Crystal record: Cu4Co2SiGeO10 (Cm)

Cu4Co2SiGeO10 was modelled from Cu2CoSiO5 (C2/m) by replacing 50% of the Si by Ge in an ordered pattern.

How was it computed?
We optimised the atoms and lattice with plane-wave r2SCAN in VASP, keeping the symmetry. We then ran AM05+U (VASP; U = 3.32 eV on Co d, U = 5.2 eV on Cu d) on the result. For comparison we relaxed it with PBEsol (Quantum ESPRESSO).

Computing times, on virtual CPUs of a shared Intel Xeon server
Method | k-points | One run
r2SCAN (VASP) | 6×6×4 | not given
r2SCAN (GPAW) | 6×6×4 | 43 min on 8 CPUs
PBEsol (Quantum ESPRESSO) | 6×6×4 | not given
AM05+U (VASP) | 6×6×4 | not given
MS-PBEl (VASP) | 6×6×4 | not given
HSE06 (VASP) | 4×4×3 | not given
One run is the wall time to compute the 18-atom cell from scratch, at fixed geometry with those k-points, plus any analysis of its bands, orbitals and charges, which differs between methods.

The spins were started parallel, and another order may lie lower.

Where are the atoms?
The crystal is monoclinic (Cm). Its primitive cell in extended XYZ format, in Å:
18
Lattice="4.8378 -3.0102 0.0852 4.8378 3.0102 0.0852 -3.9083 0 7.0272" pbc="T T T"
O -0.752 0 2.992
O 6.451 0 4.141
O -2.603 0 6.815
O 8.373 0 0.394
O 1.753 0 4.631
O 4.166 0 2.604
O 4.118 -1.54 5.321
O 6.428 -1.371 1.977
O 6.428 1.371 1.977
O 4.118 1.54 5.321
Ge 0.015 0 4.598
Si 5.788 0 2.63
Co 2.9 -1.252 3.569
Co 2.9 1.252 3.569
Cu 7.238 -1.489 0.137
Cu 7.238 1.489 0.137
Cu 0.271 0 1.396
Cu 5.497 0 5.799

What does the calculation predict?
Property | r2SCAN | PBEsol | AM05+U
Band gap (eV) | 0.20 | 0.00 | 0.86
Formation energy (eV/atom) | −1.360 | n/a | n/a
Spin moment per atom (μB) | 0.56 | 0.34 | 0.56
Volume per atom (Å³) | 11.48 | n/a | n/a

The r2SCAN gap is so narrow that the bands may be crossed or inverted. In GPAW, r2SCAN converged to another spin state. PBEsol+DMFT in the program w2dynamics has no result, as it moved more charge than its fixed density allows.

What is known of its stability?
At 0 K, the machine-learned potential PET-OMat-S finds no imaginary vibration in a supercell of 72 atoms.